Relaxed structures: In7P2As3Sb2

In In7P2As3Sb2, every In atom was replaced by Al or Ga. Each began in the structure of In7P2As3Sb2, and the atoms and the lattice relaxed within its symmetry.

In7P2As3Sb2 (R3m), relaxed in HISS:
{"group": "R3m", "cell": {"a": 4.331, "c": 74.481}, "sites": [["As", "3a", 0, 0, 0.0354], ["As", "3a", 0, 0, 0.4676], ["As", "3a", 0, 0, 0.8921], ["In", "3a", 0, 0, 0.0003], ["In", "3a", 0, 0, 0.1457], ["In", "3a", 0, 0, 0.2814], ["In", "3a", 0, 0, 0.4325], ["In", "3a", 0, 0, 0.5702], ["In", "3a", 0, 0, 0.7136], ["In", "3a", 0, 0, 0.8568], ["P", "3a", 0, 0, 0.1799], ["P", "3a", 0, 0, 0.6044], ["Sb", "3a", 0, 0, 0.319], ["Sb", "3a", 0, 0, 0.7512]]}

Al7P2As3Sb2 (R3m), relaxed in HSE06:
{"group": "R3m", "cell": {"a": 4.07, "c": 70.037}, "sites": [["Al", "3a", 0, 0, 0.0003], ["Al", "3a", 0, 0, 0.1461], ["Al", "3a", 0, 0, 0.2807], ["Al", "3a", 0, 0, 0.433], ["Al", "3a", 0, 0, 0.5701], ["Al", "3a", 0, 0, 0.7134], ["Al", "3a", 0, 0, 0.8568], ["As", "3a", 0, 0, 0.0354], ["As", "3a", 0, 0, 0.4681], ["As", "3a", 0, 0, 0.892], ["P", "3a", 0, 0, 0.1801], ["P", "3a", 0, 0, 0.604], ["Sb", "3a", 0, 0, 0.3186], ["Sb", "3a", 0, 0, 0.7513]]}

Al7P2As3Sb2 (R3m), relaxed in HISS:
{"group": "R3m", "cell": {"a": 4.054, "c": 69.798}, "sites": [["Al", "3a", 0, 0, 0.0003], ["Al", "3a", 0, 0, 0.1461], ["Al", "3a", 0, 0, 0.2807], ["Al", "3a", 0, 0, 0.433], ["Al", "3a", 0, 0, 0.5701], ["Al", "3a", 0, 0, 0.7134], ["Al", "3a", 0, 0, 0.8568], ["As", "3a", 0, 0, 0.0354], ["As", "3a", 0, 0, 0.4681], ["As", "3a", 0, 0, 0.892], ["P", "3a", 0, 0, 0.18], ["P", "3a", 0, 0, 0.604], ["Sb", "3a", 0, 0, 0.3186], ["Sb", "3a", 0, 0, 0.7513]]}

Ga7P2As3Sb2 (R3m), relaxed in HSE06:
{"group": "R3m", "cell": {"a": 4.066, "c": 69.871}, "sites": [["As", "3a", 0, 0, 0.108], ["As", "3a", 0, 0, 0.5323], ["As", "3a", 0, 0, 0.9646], ["Ga", "3a", 0, 0, 0.1432], ["Ga", "3a", 0, 0, 0.2864], ["Ga", "3a", 0, 0, 0.4298], ["Ga", "3a", 0, 0, 0.5674], ["Ga", "3a", 0, 0, 0.7188], ["Ga", "3a", 0, 0, 0.8542], ["Ga", "3a", 0, 0, 0.9997], ["P", "3a", 0, 0, 0.3958], ["P", "3a", 0, 0, 0.8202], ["Sb", "3a", 0, 0, 0.2486], ["Sb", "3a", 0, 0, 0.6809]]}

Ga7P2As3Sb2 (R3m), relaxed in HISS:
{"group": "R3m", "cell": {"a": 4.036, "c": 69.412}, "sites": [["As", "3a", 0, 0, 0.108], ["As", "3a", 0, 0, 0.5323], ["As", "3a", 0, 0, 0.9646], ["Ga", "3a", 0, 0, 0.1432], ["Ga", "3a", 0, 0, 0.2865], ["Ga", "3a", 0, 0, 0.4298], ["Ga", "3a", 0, 0, 0.5673], ["Ga", "3a", 0, 0, 0.7188], ["Ga", "3a", 0, 0, 0.8541], ["Ga", "3a", 0, 0, 0.9997], ["P", "3a", 0, 0, 0.3959], ["P", "3a", 0, 0, 0.8202], ["Sb", "3a", 0, 0, 0.2486], ["Sb", "3a", 0, 0, 0.6809]]}

Ga7P2As3Sb2 (R3m), held on the lattice of In7P2As3Sb2, relaxed in HSE06:
{"group": "R3m", "cell": {"a": 4.363, "c": 74.995}, "sites": [["As", "3a", 0, 0, 0.1081], ["As", "3a", 0, 0, 0.5324], ["As", "3a", 0, 0, 0.9648], ["Ga", "3a", 0, 0, 0.1431], ["Ga", "3a", 0, 0, 0.2865], ["Ga", "3a", 0, 0, 0.4298], ["Ga", "3a", 0, 0, 0.5674], ["Ga", "3a", 0, 0, 0.7188], ["Ga", "3a", 0, 0, 0.8541], ["Ga", "3a", 0, 0, 0], ["P", "3a", 0, 0, 0.3963], ["P", "3a", 0, 0, 0.8206], ["Sb", "3a", 0, 0, 0.248], ["Sb", "3a", 0, 0, 0.6803]]}

Ga7P2As3Sb2 (R3m), held on the lattice of In7P2As3Sb2, relaxed in HISS:
{"group": "R3m", "cell": {"a": 4.332, "c": 74.478}, "sites": [["As", "3a", 0, 0, 0.0352], ["As", "3a", 0, 0, 0.4675], ["As", "3a", 0, 0, 0.892], ["Ga", "3a", 0, 0, 0], ["Ga", "3a", 0, 0, 0.1459], ["Ga", "3a", 0, 0, 0.2813], ["Ga", "3a", 0, 0, 0.4325], ["Ga", "3a", 0, 0, 0.5703], ["Ga", "3a", 0, 0, 0.7136], ["Ga", "3a", 0, 0, 0.8569], ["P", "3a", 0, 0, 0.1794], ["P", "3a", 0, 0, 0.6038], ["Sb", "3a", 0, 0, 0.3197], ["Sb", "3a", 0, 0, 0.7521]]}
